Crystal record: NbSn2PtTe4Se4 (P2/m)

NbSn2PtTe4Se4 was modelled from NbSn2PtS8 (P2/m; itself made from SnS2 by substitution) by replacing S by Te, then replacing 50% of the Te by Se in an ordered pattern.

Method
The geometry is from r2SCAN+D3(BJ) (VASP, 450 eV cutoff) under symmetry constraints. Single-point runs followed with the hybrid HSE06+D3(BJ) (VASP). Values from rev-vdW-DF2 (VASP) and SCAN+rVV10 (VASP) follow a separate relaxation.

Computing times, on virtual CPUs of a shared AMD EPYC server
Method | k-points | One run
r2SCAN+D3(BJ) (VASP) | 5×4×4 | not given
r2SCAN+D3(BJ) (GPAW) | 5×4×4 | 26 min on 8 CPUs
rev-vdW-DF2 (VASP) | 5×4×4 | not given
SCAN (VASP) | 5×4×4 | not given
SCAN+rVV10 (VASP) | 5×4×4 | not given
HSE06+D3(BJ) (VASP) | 6×6×6 | not given
One run is the wall time to compute the 12-atom cell from scratch, at fixed geometry with those k-points, plus any analysis of its bands, orbitals and charges, which differs between methods. HSE06+D3(BJ) (VASP) takes its exact exchange from every second k-point along each axis.

A machine-learned potential finds that this structure, once disturbed, distorts and gains at least 13 meV per atom. HSE06+D3(BJ) tends to make a metal's bands too wide and its moments too large, so a GGA is often nearer to measurement. SCAN+rVV10 is the meta-GGA SCAN with nonlocal correlation for dispersion forces. The density of states is a broadened average over interpolated bands, and can be 20% or more from the value at the Fermi level itself.

Structure
The crystal is monoclinic (P2/m). Its primitive cell in extended XYZ format, in Å:
12
Lattice="6.1335 0 0.1188 0 7.8358 0 0.1748 0 6.8601" pbc="T T T"
Se 4.867 0 4.932
Se 4.782 3.918 4.867
Se 1.526 3.918 2.111
Se 1.441 0 2.047
Te 1.801 1.908 5.778
Te 1.801 5.928 5.778
Te 4.507 1.908 1.201
Te 4.507 5.928 1.201
Nb 0 3.918 0
Sn 0.087 1.931 3.43
Sn 0.087 5.905 3.43
Pt 0 0 0

Properties
Property | r2SCAN+D3(BJ) | HSE06+D3(BJ) | rev-vdW-DF2 | SCAN+rVV10
Formation energy (eV/atom) | −0.371 | n/a | −0.304 | −0.330
Volume per atom (Å³) | 27.46 | n/a | 27.04 | 27.38
Density of states within 0.4 eV of E_F (states/eV per atom) | 0.44 | 0.28 | 0.57 | 0.46

It has no band gap in r2SCAN+D3(BJ). It has none in HSE06+D3(BJ) either.